Relaxed structures: ScN

Films of ScN with (001) faces were cut to different thicknesses. Each has the bulk's composition, and bare surfaces. The in-plane lattice was held at the bulk's, and all atoms relaxed.

The (001) surface of ScN (Fm-3m), 15.8 Å film, relaxed in PBE (GPAW):
14
Lattice="3.1863 0 0 0 3.1863 0 0 0 26.5542" pbc="T T F"
Sc 0 0 6.579
N 1.593 1.593 6.565
N 0 0 8.759
Sc 1.593 1.593 8.769
Sc 0 0 11.025
N 1.593 1.593 11.025
N 0 0 13.277
Sc 1.593 1.593 13.277
Sc 0 0 15.529
N 1.593 1.593 15.529
N 0 0 17.795
Sc 1.593 1.593 17.786
Sc 0 0 19.976
N 1.593 1.593 19.989
